Relaxed structures: Ni6CuIn5

The amount of Pb in Ni6CuIn5 was varied, by putting it in place of one In atom (site 5 of 5) in cells of 24 and 12 atoms. In each cell the atoms and the lattice relaxed.

Ni6CuIn5 (Pmm2), relaxed in rSCAN (VASP):
{"group": "Pmm2", "cell": {"a": 4.245, "b": 5.167, "c": 8.934}, "sites": [["Cu", "1c", 0.5, 0, 0.6717], ["In", "1a", 0, 0, 0.9989], ["In", "1b", 0, 0.5, 0.5003], ["In", "1c", 0.5, 0, 0.3537], ["In", "1d", 0.5, 0.5, 0.163], ["In", "1d", 0.5, 0.5, 0.8121], ["Ni", "1a", 0, 0, 0.5129], ["Ni", "1b", 0, 0.5, 0.9936], ["Ni", "2g", 0, 0.2373, 0.7453], ["Ni", "2g", 0, 0.2468, 0.2515]]}

Pb substituting for In (site 5 of 5) in Ni6CuIn5 (Pmm2), 10% Pb, relaxed in PBEsol (VASP):
24
Lattice="-4.2417 5.1504 0 -4.2417 -5.1504 0 4.2417 0 8.9146" pbc="T T T"
In -2.114 -2.575 1.439
In -2.128 2.575 1.439
Ni -4.242 -1.269 2.22
Ni 0 -1.277 2.244
Ni -4.242 1.277 2.244
Ni 0 1.269 2.22
In -6.363 0 3.138
In -2.121 0 3.138
In 0 -2.575 4.467
Pb 0 2.575 4.468
Ni -4.242 0.022 4.563
Ni 0 -0.022 4.563
Cu -2.121 0 5.991
Cu 2.121 0 5.991
Ni -4.242 -1.216 6.663
Ni 0 -1.232 6.65
Ni -4.242 1.232 6.65
Ni 0 1.216 6.663
In -2.116 -2.575 7.26
In -2.126 2.575 7.26
Ni 0 -2.575 8.867
In -4.242 -0.001 8.903
In 0 0.001 8.903
Ni 0 2.575 8.859

Pb substituting for In (site 5 of 5) in Ni6CuIn5 (Pmm2), 20% Pb, relaxed in PBEsol (VASP):
12
Lattice="4.2582 0 0 0 5.1649 0 0 0 8.9138" pbc="T T T"
In 2.129 2.582 1.44
Ni 0 1.273 2.223
Ni 0 3.892 2.223
In 2.129 0 3.112
Pb 0 2.582 4.469
Ni 0 0 4.557
Cu 2.129 0 5.998
Ni 0 1.226 6.666
Ni 0 3.939 6.666
In 2.129 2.582 7.274
In 0 0 8.901
Ni 0 2.582 8.865

Pb substituting for In (site 5 of 5) in Ni6CuIn5 (Pmm2), 20% Pb, relaxed in rSCAN (VASP):
12
Lattice="4.2838 0 0 0 5.1783 0 0 0 8.9373" pbc="T T T"
In 2.142 2.589 1.441
Ni 0 1.278 2.237
Ni 0 3.9 2.237
In 2.142 0 3.119
Pb 0 2.589 4.485
Ni 0 0 4.564
Cu 2.142 0 6.017
Ni 0 1.228 6.677
Ni 0 3.95 6.677
In 2.142 2.589 7.293
In 0 0 8.926
Ni 0 2.589 8.888
